Relaxed structures: H4NI

In H4NI, one I atom in 8 was replaced by S, Br or Te. All runs used one cell of 48 atoms, in which the atoms and the lattice relaxed.

H4NI (P4/nmm), relaxed in r2SCAN+D3(BJ) (our DFT code):
{"group": "P4/nmm", "origin": 2, "cell": {"a": 6.081, "c": 4.337}, "sites": [["H", "8i", 0.1113, 0.75, 0.8629], ["I", "2c", 0.25, 0.25, 0.468], ["N", "2a", 0.25, 0.75, 0]]}

S substituting for I in H4NI (P4/nmm), 1 in 8, spin-polarized, relaxed in r2SCAN+D3(BJ) (our DFT code):
{"group": "I4mm", "cell": {"a": 12.17, "c": 8.644}, "sites": [["H", "8d", 0, 0.172, 0.3047], ["H", "8d", 0, 0.189, 0.826], ["H", "8d", 0, 0.3119, 0.3297], ["H", "8d", 0, 0.3274, 0.8225], ["H", "16e", 0.0691, 0.2555, 0.182], ["H", "16e", 0.0695, 0.2562, 0.6865], ["I", "2a", 0, 0, 0.9774], ["I", "4b", 0, 0.5, 0.4937], ["I", "8c", 0.2445, 0.2445, 0.5171], ["N", "8d", 0, 0.2492, 0.25], ["N", "8d", 0, 0.257, 0.7553], ["S", "2a", 0, 0, 0.3659]]}

S substituting for I in H4NI (P4/nmm), 1 in 8, spin-polarized, relaxed in rVV10 (our DFT code):
{"group": "I4mm", "cell": {"a": 12.208, "c": 8.665}, "sites": [["H", "8d", 0, 0.1726, 0.8076], ["H", "8d", 0, 0.1867, 0.3255], ["H", "8d", 0, 0.3139, 0.8302], ["H", "8d", 0, 0.3262, 0.3215], ["H", "16e", 0.0697, 0.2556, 0.6824], ["H", "16e", 0.07, 0.2542, 0.1846], ["I", "2a", 0, 0, 0.4798], ["I", "4b", 0, 0.5, 0.4903], ["I", "8c", 0.2455, 0.2455, 0.0187], ["N", "8d", 0, 0.2499, 0.751], ["N", "8d", 0, 0.2552, 0.254], ["S", "2a", 0, 0, 0.8698]]}

S substituting for I in H4NI (P4/nmm), 1 in 8, spin-polarized, relaxed in HSE06+D3 (VASP):
{"group": "I4mm", "cell": {"a": 12.232, "c": 8.801}, "sites": [["H", "8d", 0, 0.1729, 0.8018], ["H", "8d", 0, 0.188, 0.3252], ["H", "8d", 0, 0.3119, 0.8274], ["H", "8d", 0, 0.3258, 0.322], ["H", "16e", 0.0688, 0.2561, 0.6823], ["H", "16e", 0.0691, 0.2551, 0.1887], ["I", "2a", 0, 0, 0.4685], ["I", "4b", 0, 0.5, 0.4819], ["I", "8c", 0.2441, 0.2441, 0.0288], ["N", "8d", 0, 0.2497, 0.7489], ["N", "8d", 0, 0.2559, 0.2561], ["S", "2a", 0, 0, 0.8576]]}

Br substituting for I in H4NI (P4/nmm), 1 in 8, relaxed in r2SCAN+D3(BJ) (our DFT code):
{"group": "I4mm", "cell": {"a": 12.076, "c": 8.632}, "sites": [["Br", "2a", 0, 0, 0.9658], ["H", "8d", 0, 0.1729, 0.8221], ["H", "8d", 0, 0.1808, 0.3156], ["H", "8d", 0, 0.313, 0.8252], ["H", "8d", 0, 0.3205, 0.3157], ["H", "16e", 0.0697, 0.245, 0.686], ["H", "16e", 0.0699, 0.2509, 0.1779], ["I", "2a", 0, 0, 0.4787], ["I", "4b", 0, 0.5, 0.4839], ["I", "8c", 0.2497, 0.2497, 0.0138], ["N", "8d", 0, 0.2438, 0.7551], ["N", "8d", 0, 0.2507, 0.2467]]}

Br substituting for I in H4NI (P4/nmm), 1 in 8, relaxed in rVV10 (our DFT code):
{"group": "I4mm", "cell": {"a": 12.116, "c": 8.686}, "sites": [["Br", "2a", 0, 0, 0.9639], ["H", "8d", 0, 0.1725, 0.8225], ["H", "8d", 0, 0.1801, 0.3158], ["H", "8d", 0, 0.3137, 0.8254], ["H", "8d", 0, 0.3209, 0.316], ["H", "16e", 0.0703, 0.245, 0.6857], ["H", "16e", 0.0705, 0.2506, 0.1776], ["I", "2a", 0, 0, 0.4765], ["I", "4b", 0, 0.5, 0.4808], ["I", "8c", 0.25, 0.25, 0.5165], ["N", "8d", 0, 0.2439, 0.7551], ["N", "8d", 0, 0.2505, 0.2467]]}

Br substituting for I in H4NI (P4/nmm), 1 in 8, relaxed in HSE06+D3 (VASP):
{"group": "I4mm", "cell": {"a": 12.145, "c": 8.79}, "sites": [["Br", "2a", 0, 0, 0.9531], ["H", "8d", 0, 0.173, 0.8199], ["H", "8d", 0, 0.1813, 0.3146], ["H", "8d", 0, 0.3124, 0.8237], ["H", "8d", 0, 0.3203, 0.3147], ["H", "16e", 0.0693, 0.2451, 0.6869], ["H", "16e", 0.0696, 0.2509, 0.1797], ["I", "2a", 0, 0, 0.4669], ["I", "4b", 0, 0.5, 0.472], ["I", "8c", 0.25, 0.25, 0.526], ["N", "8d", 0, 0.2437, 0.7546], ["N", "8d", 0, 0.2508, 0.2471]]}

Te substituting for I in H4NI (P4/nmm), 1 in 8, spin-polarized, relaxed in r2SCAN+D3(BJ) (our DFT code):
{"group": "I4mm", "cell": {"a": 12.321, "c": 8.5}, "sites": [["H", "8d", 0, 0.185, 0.3189], ["H", "8d", 0, 0.188, 0.8266], ["H", "8d", 0, 0.3218, 0.3169], ["H", "8d", 0, 0.3253, 0.8188], ["H", "16e", 0.0686, 0.2533, 0.6832], ["H", "16e", 0.0687, 0.2524, 0.1783], ["I", "2a", 0, 0, 0.4782], ["I", "4b", 0, 0.5, 0.4892], ["I", "8c", 0.2483, 0.2483, 0.5173], ["N", "8d", 0, 0.2528, 0.2479], ["N", "8d", 0, 0.2552, 0.7526], ["Te", "2a", 0, 0, 0.9557]]}

Te substituting for I in H4NI (P4/nmm), 1 in 8, spin-polarized, relaxed in rVV10 (our DFT code) (doubtful):
{"group": "I4mm", "cell": {"a": 12.321, "c": 8.484}, "sites": [["H", "8d", 0, 0.1831, 0.3263], ["H", "8d", 0, 0.1845, 0.8178], ["H", "8d", 0, 0.3221, 0.3215], ["H", "8d", 0, 0.3229, 0.8172], ["H", "16e", 0.0694, 0.2508, 0.1826], ["H", "16e", 0.0694, 0.2528, 0.6765], ["I", "2a", 0, 0, 0.98], ["I", "4b", 0, 0.5, 0.4873], ["I", "8c", 0.2483, 0.2483, 0.0156], ["N", "8d", 0, 0.2519, 0.2531], ["N", "8d", 0, 0.2534, 0.747], ["Te", "2a", 0, 0, 0.4792]]}

Te substituting for I in H4NI (P4/nmm), 1 in 8, spin-polarized, relaxed in HSE06+D3 (VASP):
{"group": "I4mm", "cell": {"a": 12.393, "c": 8.668}, "sites": [["H", "8d", 0, 0.1851, 0.3184], ["H", "8d", 0, 0.1889, 0.8224], ["H", "8d", 0, 0.3212, 0.3171], ["H", "8d", 0, 0.3254, 0.8169], ["H", "16e", 0.0683, 0.2546, 0.6832], ["H", "16e", 0.0683, 0.2524, 0.1812], ["I", "2a", 0, 0, 0.4673], ["I", "4b", 0, 0.5, 0.4776], ["I", "8c", 0.2495, 0.2495, 0.5303], ["N", "8d", 0, 0.2528, 0.2493], ["N", "8d", 0, 0.2561, 0.7511], ["Te", "2a", 0, 0, 0.94]]}
